Relaxed structures: ZrSnSe4

In ZrSnSe4, every Sn atom was replaced by Ti, Nb, Hf or Pb. Each began in the structure of ZrSnSe4, and the atoms and the lattice relaxed within its symmetry.

ZrTiSe4 (P-3m1), relaxed in PBE+D3(BJ) (VASP):
{"group": "P-3m1", "cell": {"a": 3.614, "c": 23.698}, "sites": [["Se", "2d", "1/3", "2/3", 0.058], ["Se", "2d", "1/3", "2/3", 0.3014], ["Se", "2d", "1/3", "2/3", 0.5587], ["Se", "2d", "1/3", "2/3", 0.8154], ["Ti", "2c", 0, 0, 0.1214], ["Zr", "2c", 0, 0, 0.3714]]}

ZrTiSe4 (P-3m1), held on the lattice of ZrSnSe4, relaxed in PBE+D3(BJ) (VASP):
{"group": "P-3m1", "cell": {"a": 3.788, "c": 24.155}, "sites": [["Se", "2d", "1/3", "2/3", 0.0608], ["Se", "2d", "1/3", "2/3", 0.3047], ["Se", "2d", "1/3", "2/3", 0.564], ["Se", "2d", "1/3", "2/3", 0.8205], ["Ti", "2c", 0, 0, 0.1203], ["Zr", "2c", 0, 0, 0.3704]]}
